Relaxed structures: Cu2B2S3Se

In Cu2B2S3Se, one Cu atom in 8 was replaced by Pd, Pt or Hg. All runs used one cell of 32 atoms, in which the atoms and the lattice relaxed.

Cu2B2S3Se (C2), relaxed in r2SCAN+D3(BJ)-ATM:
{"group": "C2", "cell": {"a": 10.399, "b": 4.996, "c": 5.1, "beta": 118.4}, "sites": [["B", "4c", 0.1283, 0.5237, 0.388], ["Cu", "4c", 0.1337, 0.0012, 0.873], ["S", "2b", 0, 0.7182, 0.5], ["S", "4c", 0.2498, 0.7685, 0.3056], ["Se", "2a", 0, 0.3112, 0]]}

Pd substituting for Cu in Cu2B2S3Se (C2), 1 in 8, spin-polarized, relaxed in r2SCAN:
32
Lattice="2.4756 5.0487 -4.5669 -2.453 5.0305 4.5589 10.3871 0.0235 -0.0786" pbc="T T T"
Cu 11.162 5.078 -4.071
S 4.304 3.883 -3.195
S 9.513 6.416 -3.225
B 8.055 5.181 -2.846
S 11.616 3.618 -2.412
S 6.448 6.163 -2.347
B 10.022 2.66 -1.857
B 4.84 5.182 -1.843
B 10.026 7.698 -1.845
S 8.562 3.897 -1.467
S 3.418 6.456 -1.47
Cu 6.908 2.541 -0.631
Cu 6.914 7.571 -0.636
Pd 1.864 5.049 -0.494
Se 10.388 1.607 -0.091
Se 5.203 4.117 -0.062
Se 0.009 6.614 0.008
Se 5.205 9.135 -0.023
Cu 3.468 2.584 0.538
Cu 8.69 5.068 0.499
Cu 3.485 7.525 0.544
S 7.03 6.398 1.335
S 1.825 3.85 1.453
B 5.572 5.163 1.713
B 0.377 7.677 1.744
B 0.369 2.642 1.753
S 9.148 3.633 2.201
S 3.964 6.129 2.256
B 2.345 5.16 2.802
S 6.086 3.878 3.094
S 0.891 6.4 3.145
Cu -0.759 5.035 3.965

Pd substituting for Cu in Cu2B2S3Se (C2), 1 in 8, spin-polarized, relaxed in PBEsol (doubtful):
32
Lattice="2.4569 4.9799 -4.5354 -2.4434 4.9626 4.5235 10.3526 0.014 -0.0644" pbc="T T T"
Cu 11.1 4.987 -4.027
S 4.29 3.823 -3.183
S 9.474 6.318 -3.201
B 8.015 5.106 -2.82
S 11.589 3.589 -2.353
S 6.423 6.1 -2.342
B 9.989 2.627 -1.831
B 4.829 5.116 -1.844
B 9.983 7.581 -1.816
S 3.405 6.372 -1.476
S 8.524 3.84 -1.44
Cu 6.894 2.5 -0.608
Cu 6.89 7.468 -0.623
Pd 1.914 4.987 -0.464
Se 10.341 1.561 -0.085
Se 5.19 4.058 -0.064
Se 0.006 6.509 0.01
Se 5.16 8.979 -0.011
Cu 3.449 2.567 0.514
Cu 8.644 4.991 0.503
Cu 3.435 7.376 0.533
S 7.009 6.313 1.325
S 1.814 3.779 1.446
B 0.346 2.605 1.727
B 5.549 5.092 1.709
B 0.369 7.577 1.733
S 9.11 3.586 2.198
S 3.946 6.043 2.254
B 2.329 5.076 2.791
S 6.063 3.819 3.087
S 0.882 6.31 3.128
Cu -0.75 4.97 3.94

Pd substituting for Cu in Cu2B2S3Se (C2), 1 in 8, spin-polarized, relaxed in r2SCAN+D3(BJ)-ATM:
32
Lattice="2.4695 5.0302 -4.5532 -2.4451 5.0114 4.5455 10.3507 0.0254 -0.082" pbc="T T T"
Cu 11.124 5.063 -4.065
S 4.292 3.868 -3.187
S 9.483 6.394 -3.219
B 8.028 5.164 -2.84
S 11.575 3.608 -2.412
S 6.427 6.144 -2.343
B 9.988 2.652 -1.855
B 4.826 5.164 -1.839
B 9.994 7.67 -1.842
S 8.532 3.885 -1.464
S 3.409 6.433 -1.465
Cu 6.888 2.532 -0.63
Cu 6.892 7.543 -0.636
Pd 1.863 5.026 -0.493
Se 10.353 1.602 -0.095
Se 5.187 4.101 -0.065
Se 0.012 6.585 0.008
Se 5.189 9.1 -0.023
Cu 3.454 2.579 0.532
Cu 8.659 5.052 0.494
Cu 3.473 7.498 0.541
S 7.006 6.375 1.327
S 1.818 3.836 1.451
B 0.365 2.632 1.748
B 5.551 5.144 1.706
B 0.376 7.648 1.739
S 9.115 3.623 2.191
S 3.95 6.108 2.248
B 2.337 5.142 2.795
S 6.063 3.864 3.084
S 0.886 6.377 3.137
Cu -0.755 5.016 3.954

Pt substituting for Cu in Cu2B2S3Se (C2), 1 in 8, relaxed in r2SCAN:
32
Lattice="2.4689 5.0245 -4.5705 -2.4704 5.0192 4.5636 10.4029 -0.0016 -0.0823" pbc="T T T"
Cu 11.163 5.014 -4.068
S 4.313 3.854 -3.203
S 9.516 6.362 -3.228
B 8.051 5.14 -2.855
S 6.449 6.138 -2.365
S 1.253 3.603 -2.299
B 10.036 2.638 -1.857
B 4.851 5.151 -1.86
B 10.018 7.643 -1.845
S 8.571 3.867 -1.472
S 3.405 6.417 -1.502
Cu 6.925 2.517 -0.62
Cu 6.901 7.542 -0.639
Pt 1.881 5.064 -0.472
Se 10.392 1.572 -0.106
Se 5.223 4.1 -0.067
Se 10.374 6.599 -0.057
Se 5.162 9.068 -0.02
Cu 3.476 2.593 0.513
Cu 8.678 5.018 0.502
Cu 3.427 7.417 0.537
S 7.033 6.373 1.332
S 1.81 3.827 1.438
B 0.347 2.63 1.735
B 5.57 5.139 1.715
B 0.366 7.659 1.758
S 9.15 3.594 2.204
S 3.962 6.09 2.275
B 2.33 5.126 2.807
S 6.087 3.852 3.092
S 0.881 6.372 3.146
Cu -0.773 5.024 3.972

Pt substituting for Cu in Cu2B2S3Se (C2), 1 in 8, relaxed in PBEsol:
32
Lattice="2.4512 4.9661 -4.5368 -2.4542 4.9582 4.5263 10.3656 -0.0031 -0.0633" pbc="T T T"
Cu 11.105 4.952 -4.028
S 4.296 3.807 -3.187
S 9.479 6.284 -3.201
B 8.015 5.08 -2.824
S 1.246 3.578 -2.278
S 6.426 6.082 -2.345
B 10 2.611 -1.829
B 4.84 5.093 -1.849
B 9.98 7.549 -1.816
S 3.403 6.348 -1.492
S 8.534 3.821 -1.441
Cu 6.91 2.488 -0.598
Cu 6.881 7.455 -0.621
Pt 1.891 5.003 -0.467
Se 10.352 1.542 -0.09
Se 5.205 4.045 -0.063
Se 10.333 6.505 -0.039
Se 5.131 8.941 -0.007
Cu 3.456 2.567 0.506
Cu 8.633 4.952 0.513
Cu 3.39 7.306 0.537
S 7.011 6.298 1.325
S 1.811 3.778 1.434
B 0.342 2.601 1.719
B 5.55 5.078 1.712
B 0.366 7.57 1.745
S 9.119 3.559 2.206
S 3.949 6.023 2.273
B 2.326 5.061 2.797
S 6.067 3.803 3.086
S 0.878 6.296 3.131
Cu -0.757 4.966 3.944

Pt substituting for Cu in Cu2B2S3Se (C2), 1 in 8, relaxed in r2SCAN+D3(BJ)-ATM:
32
Lattice="2.4618 5.0069 -4.5573 -2.4637 5.0011 4.5497 10.3669 -0.002 -0.086" pbc="T T T"
Cu 11.124 4.996 -4.062
S 4.301 3.84 -3.196
S 9.485 6.339 -3.223
B 8.024 5.121 -2.85
S 6.429 6.118 -2.36
S 1.249 3.593 -2.293
B 10.003 2.628 -1.855
B 4.836 5.133 -1.857
B 9.984 7.616 -1.843
S 8.541 3.853 -1.47
S 3.396 6.396 -1.499
Cu 6.902 2.508 -0.619
Cu 6.879 7.516 -0.638
Pt 1.872 5.047 -0.474
Se 10.356 1.564 -0.11
Se 5.204 4.084 -0.07
Se 10.334 6.574 -0.06
Se 5.143 9.034 -0.022
Cu 3.463 2.582 0.51
Cu 8.645 4.998 0.497
Cu 3.413 7.391 0.533
S 7.008 6.35 1.324
S 1.805 3.812 1.433
B 0.345 2.621 1.728
B 5.549 5.121 1.707
B 0.363 7.632 1.751
S 9.117 3.582 2.194
S 3.947 6.07 2.268
B 2.321 5.107 2.797
S 6.063 3.838 3.08
S 0.876 6.349 3.136
Cu -0.771 5.007 3.96

Hg substituting for Cu in Cu2B2S3Se (C2), 1 in 8, relaxed in r2SCAN:
32
Lattice="2.4882 5.0809 -4.6153 -2.4295 5.0666 4.631 10.3882 0.0607 -0.0658" pbc="T T T"
Cu 11.185 5.288 -4.211
S 4.282 3.951 -3.194
S 9.532 6.517 -3.215
B 8.076 5.257 -2.828
S 11.489 3.564 -2.732
S 6.463 6.228 -2.343
B 9.971 2.68 -1.934
B 4.869 5.242 -1.808
B 10.039 7.815 -1.844
S 8.572 3.956 -1.47
S 3.49 6.565 -1.372
Cu 6.936 2.545 -0.627
Hg 1.906 4.716 -0.619
Cu 6.92 7.625 -0.614
Se 10.445 6.72 -0.098
Se 0.051 1.689 0.002
Se 5.237 4.153 -0.038
Se 5.278 9.278 0.053
Cu 3.529 2.574 0.512
Cu 8.731 5.133 0.52
Cu 3.554 7.712 0.641
S 7.017 6.439 1.364
S 1.915 3.813 1.721
B 5.575 5.204 1.747
B 0.404 7.7 1.732
B 0.394 2.7 1.912
S 9.161 3.735 2.278
S 3.972 6.202 2.293
B 2.368 5.252 2.913
S 6.073 3.947 3.141
S 0.884 6.467 3.193
Cu -0.769 5.082 4.061

Hg substituting for Cu in Cu2B2S3Se (C2), 1 in 8, relaxed in PBEsol:
32
Lattice="2.4678 5.0299 -4.5624 -2.4129 5.0087 4.5684 10.3552 0.0564 -0.0411" pbc="T T T"
Cu 11.119 5.212 -4.134
S 4.263 3.91 -3.16
S 9.49 6.445 -3.176
B 8.043 5.198 -2.783
S 11.459 3.545 -2.639
S 6.44 6.164 -2.307
B 9.935 2.652 -1.877
B 4.852 5.183 -1.785
B 9.997 7.734 -1.815
S 8.534 3.908 -1.423
S 3.491 6.515 -1.355
Cu 6.915 2.517 -0.609
Hg 1.893 4.74 -0.606
Cu 6.909 7.536 -0.595
Se 10.38 6.648 -0.07
Se 0.042 1.638 0.002
Se 5.216 4.094 -0.031
Se 5.264 9.156 0.046
Cu 3.521 2.535 0.518
Cu 8.683 5.072 0.533
Cu 3.535 7.637 0.636
S 7.001 6.368 1.357
S 1.921 3.75 1.665
B 5.555 5.146 1.737
B 0.411 7.623 1.726
B 0.383 2.657 1.854
S 9.135 3.694 2.263
S 3.962 6.143 2.265
B 2.375 5.186 2.869
S 6.053 3.898 3.126
S 0.888 6.385 3.162
Cu -0.737 5.018 4.005

Hg substituting for Cu in Cu2B2S3Se (C2), 1 in 8, relaxed in r2SCAN+D3(BJ)-ATM:
32
Lattice="2.4802 5.0597 -4.5997 -2.4202 5.0452 4.6158 10.3519 0.0619 -0.0655" pbc="T T T"
Cu 11.147 5.273 -4.2
S 4.269 3.935 -3.184
S 9.5 6.491 -3.204
B 8.048 5.236 -2.818
S 11.449 3.554 -2.728
S 6.44 6.205 -2.335
B 9.937 2.671 -1.929
B 4.853 5.219 -1.8
B 10.006 7.783 -1.837
S 8.542 3.94 -1.464
S 3.476 6.536 -1.365
Cu 6.915 2.533 -0.623
Hg 1.901 4.691 -0.617
Cu 6.898 7.592 -0.61
Se 10.411 6.689 -0.097
Se 0.053 1.684 0.001
Se 5.22 4.133 -0.037
Se 5.262 9.239 0.054
Cu 3.514 2.565 0.511
Cu 8.7 5.112 0.516
Cu 3.543 7.681 0.637
S 6.994 6.412 1.358
S 1.91 3.797 1.716
B 5.555 5.181 1.741
B 0.405 7.668 1.726
B 0.391 2.689 1.907
S 9.128 3.724 2.271
S 3.96 6.18 2.285
B 2.362 5.232 2.905
S 6.05 3.931 3.133
S 0.881 6.441 3.185
Cu -0.764 5.06 4.05
